Tetragonal CsV2P2 from first principles

This crystal was built from CsMn2P2 (I4/mmm) by replacing Mn by V.

Quantum ESPRESSO relaxed the cell in PBEsol, with GBRV 1.5 ultrasoft PBEsol pseudopotentials, cutoffs of 50 Ry for the orbitals and 400 Ry for the density, and Gaussian smearing of 0.1 eV. That geometry also served for SCAN (VASP). A copy was also relaxed with the machine-learned potential MACE-MPA-0.

Computing times, on virtual CPUs of a shared server
Method | k-points | One run
PBEsol (Quantum ESPRESSO) | 10×10×10 | 69 s on 6 CPUs
SCAN (VASP) | 10×10×10 | not given
MACE-MPA-0 | n/a | under 1 s on 1 CPU
One run is the wall time to compute the 5-atom cell from scratch, at fixed geometry with those k-points, plus any analysis of its bands, orbitals and charges, which differs between methods.

The density of states is a broadened average over interpolated bands, and can be 20% or more from the value at the Fermi level itself. The formation energy's elemental references include orthorhombic P.

Method | Formation energy (eV/atom) | Volume per atom (Å³) | Bulk modulus (GPa) | Density of states at E_F (states/eV per atom)
PBEsol | −0.541 | 22.09 | n/a | 0.86
MACE-MPA-0 | −0.539 | 22.42 | 46 | n/a
SCAN | n/a | n/a | n/a | 0.78

It has no band gap in PBEsol, and the states at the Fermi level are mainly V d.

At 0 K, MACE-MPA-0 finds no imaginary vibration in a supercell of 20 atoms.

data_CsV2P2
_symmetry_space_group_name_H-M 'I4/mmm'
_symmetry_Int_Tables_number 139
_cell_length_a 3.867
_cell_length_b 3.867
_cell_length_c 14.77
_cell_angle_alpha 90
_cell_angle_beta 90
_cell_angle_gamma 90
loop_
_atom_site_label
_atom_site_fract_x
_atom_site_fract_y
_atom_site_fract_z
P1 0 0 0.34
V1 0 0.5 0.25
Cs1 0 0 0